Relaxed structures: Sr2Rh3Zn

In Sr2Rh3Zn, a fraction x of the Sr atoms was replaced by Ca. Every composition used one cell of 12 atoms with 4 of these sites, and the atoms and the lattice relaxed.

Sr2Rh3Zn (R-3m), relaxed in SG4 (VASP):
{"group": "R-3m", "cell": {"a": 5.514, "c": 12.761}, "sites": [["Rh", "9d", 0, 0.5, 0.5], ["Sr", "6c", 0, 0, 0.3758], ["Zn", "3a", 0, 0, 0]]}

Sr2Rh3Zn (R-3m), relaxed in HSE06 (our DFT code):
{"group": "R-3m", "cell": {"a": 5.607, "c": 12.615}, "sites": [["Rh", "9d", 0, 0.5, 0.5], ["Sr", "6c", 0, 0, 0.3742], ["Zn", "3a", 0, 0, 0]]}

Sr2Rh3Zn (R-3m), relaxed in LDA (SIESTA):
{"group": "R-3m", "cell": {"a": 5.454, "c": 12.593}, "sites": [["Rh", "9d", 0, 0.5, 0.5], ["Sr", "6c", 0, 0, 0.376], ["Zn", "3a", 0, 0, 0]]}

Sr3CaRh6Zn2 (R3m), relaxed in PBEsol (our DFT code):
{"group": "R3m", "cell": {"a": 5.482, "c": 25.234}, "sites": [["Ca", "3a", 0, 0, 0.1874], ["Rh", "9b", 0.0019, 0.501, 0.7511], ["Rh", "9b", 0.1673, 0.3347, 0.5824], ["Sr", "3a", 0, 0, 0.3115], ["Sr", "3a", 0, 0, 0.6878], ["Sr", "3a", 0, 0, 0.8126], ["Zn", "3a", 0, 0, 0.5003], ["Zn", "3a", 0, 0, 0]]}

Sr3CaRh6Zn2 (R3m), relaxed in SG4 (VASP):
{"group": "R3m", "cell": {"a": 5.483, "c": 25.374}, "sites": [["Ca", "3a", 0, 0, 0.8124], ["Rh", "9b", 0.0014, 0.5007, 0.751], ["Rh", "9b", 0.1677, 0.3353, 0.5823], ["Sr", "3a", 0, 0, 0.1874], ["Sr", "3a", 0, 0, 0.3121], ["Sr", "3a", 0, 0, 0.6885], ["Zn", "3a", 0, 0, 0], ["Zn", "3a", 0, 0, 0.4997]]}

SrCaRh3Zn (R3m), relaxed in r2SCAN (our DFT code):
{"group": "R3m", "cell": {"a": 5.512, "c": 12.557}, "sites": [["Ca", "3a", 0, 0, 0.6259], ["Rh", "9b", 0.0007, 0.5004, 0.4997], ["Sr", "3a", 0, 0, 0.3755], ["Zn", "3a", 0, 0, 0.9995]]}

SrCaRh3Zn (R3m), relaxed in PBEsol (our DFT code):
{"group": "R3m", "cell": {"a": 5.451, "c": 12.537}, "sites": [["Ca", "3a", 0, 0, 0.625], ["Rh", "9b", 0.0005, 0.5003, 0.4998], ["Sr", "3a", 0, 0, 0.3759], ["Zn", "3a", 0, 0, 0.9995]]}

SrCaRh3Zn (R3m), relaxed in SG4 (VASP):
{"group": "R3m", "cell": {"a": 5.452, "c": 12.605}, "sites": [["Ca", "3a", 0, 0, 0.6248], ["Rh", "9b", 0.0005, 0.5003, 0.4999], ["Sr", "3a", 0, 0, 0.376], ["Zn", "3a", 0, 0, 0.9996]]}

SrCaRh3Zn (R3m), relaxed in HSE06 (our DFT code):
{"group": "R3m", "cell": {"a": 5.538, "c": 12.475}, "sites": [["Ca", "3a", 0, 0, 0.6268], ["Rh", "9b", 0.0007, 0.5003, 0.4997], ["Sr", "3a", 0, 0, 0.3748], ["Zn", "3a", 0, 0, 0.9994]]}

SrCaRh3Zn (R3m), relaxed in LDA (SIESTA):
{"group": "R3m", "cell": {"a": 5.392, "c": 12.436}, "sites": [["Ca", "3a", 0, 0, 0.6246], ["Rh", "9b", 0.0005, 0.5003, 0.4998], ["Sr", "3a", 0, 0, 0.3763], ["Zn", "3a", 0, 0, 0.9996]]}

SrCa3Rh6Zn2 (R3m), relaxed in PBEsol (our DFT code):
{"group": "R3m", "cell": {"a": 5.417, "c": 24.94}, "sites": [["Ca", "3a", 0, 0, 0.1869], ["Ca", "3a", 0, 0, 0.6885], ["Ca", "3a", 0, 0, 0.8123], ["Rh", "9b", 0.0018, 0.5009, 0.751], ["Rh", "9b", 0.1673, 0.3346, 0.5823], ["Sr", "3a", 0, 0, 0.312], ["Zn", "3a", 0, 0, 0.0002], ["Zn", "3a", 0, 0, 0.4999]]}

SrCa3Rh6Zn2 (R3m), relaxed in SG4 (VASP):
{"group": "R3m", "cell": {"a": 5.418, "c": 25.068}, "sites": [["Ca", "3a", 0, 0, 0.1878], ["Ca", "3a", 0, 0, 0.3114], ["Ca", "3a", 0, 0, 0.813], ["Rh", "9b", 0.0013, 0.5007, 0.751], ["Rh", "9b", 0.1676, 0.3351, 0.5823], ["Sr", "3a", 0, 0, 0.688], ["Zn", "3a", 0, 0, 0.5001], ["Zn", "3a", 0, 0, 0.9998]]}

Ca2Rh3Zn (R-3m), relaxed in SG4 (VASP):
{"group": "R-3m", "cell": {"a": 5.384, "c": 12.454}, "sites": [["Ca", "6c", 0, 0, 0.3756], ["Rh", "9d", 0, 0.5, 0.5], ["Zn", "3a", 0, 0, 0]]}
